Trigonal Zr2PtS4Se2 from first principles

This crystal was built from Hf2PtS4Se2 (P3m1; itself made from HfS2 by substitution) by replacing Hf by Zr.

r2SCAN+D3(BJ): meta-GGA DFT (our DFT code), gave the structure
HSE06+D3(BJ): hybrid DFT (our DFT code), relaxed for itself
rVV10: plane-wave DFT (our DFT code), relaxed for itself

Computing times, on virtual CPUs of a shared AMD EPYC server
Method | k-points | One run
r2SCAN+D3(BJ) (our DFT code) | 9×9×2 | 63 s on 1 CPU
r2SCAN+D3(BJ) (VASP) | 9×9×2 | not given
rVV10 (our DFT code) | 9×9×2 | 44 s on 1 CPU
rSCAN (GPAW) | 9×9×2 | not given
DD-r2SCANH (VASP) | 5×5×1 | not given
HSE06+D3(BJ) (our DFT code) | 9×9×2 | 72 s on 4 CPUs
One run is the wall time to compute the 9-atom cell from scratch, at fixed geometry with those k-points, plus any analysis of its bands, orbitals and charges, which differs between methods. One run of DD-r2SCANH (VASP) leaves out the run for its permittivity.

Spin-orbit coupling is left out of the properties listed below, though the crystal holds Pt. The formation energy's elemental references include the S8 molecule. HSE06+D3(BJ) (our DFT code): In tests on layered crystals, this functional made a layer's own lattice about 1% too small, and put the layers about 3% too close.

The crystal is trigonal (P3m1). Its primitive cell in JSON:
{"lattice_angstrom": [[3.6692, 0.0, 0.0], [-1.8346, 3.1776, 0.0], [0.0, 0.0, 17.198]], "species": ["S", "S", "S", "S", "Se", "Se", "Zr", "Zr", "Pt"], "fractional": [[0.6667, 0.3333, 0.2377], [0.3333, 0.6667, 0.0734], [0.6667, 0.3333, 0.5898], [0.3333, 0.6667, 0.7576], [0.3333, 0.6667, 0.4154], [0.6667, 0.3333, 0.9285], [0.0, 0.0, 0.3198], [0.0, 0.0, 0.6733], [0.0, 0.0, 0.0045]]}

Property | r2SCAN+D3(BJ) | HSE06+D3(BJ) | rVV10
Band gap (eV) | 0.53 | 0.58 | 0.26
Formation energy (eV/atom) | −1.355 | −1.344 | −1.199
Volume per atom (Å³) | 22.28 | 20.85 | 22.84
Bulk modulus (GPa) | n/a | 51 | 41

In r2SCAN+D3(BJ) the gap is indirect; the valence edge is mainly S p and Se p; the conduction edge is mainly Zr d. The hybrid DD-r2SCANH in the program VASP disagrees on the band gap, giving 1.00 eV.

At 0 K, r2SCAN+D3(BJ) finds no imaginary vibration at the zone centre.